Relaxed structures: Ag3Cu3Sn2

In Ag3Cu3Sn2, every Sn atom was replaced by Al, In or Bi. Each began in the structure of Ag3Cu3Sn2, and the atoms and the lattice relaxed within its symmetry.

Ag3Cu3Bi2 (Pmm2), held on the lattice of Ag3Cu3Sn2, relaxed in PBE (VASP):
{"group": "Pmm2", "cell": {"a": 4.61, "b": 5.885, "c": 5.058}, "sites": [["Ag", "1c", 0.5, 0, 0.7017], ["Ag", "2h", 0.5, 0.2562, 0.1522], ["Bi", "1a", 0, 0, 0.3511], ["Bi", "1d", 0.5, 0.5, 0.6496], ["Cu", "1b", 0, 0.5, 0.2844], ["Cu", "2g", 0, 0.2658, 0.8545]]}
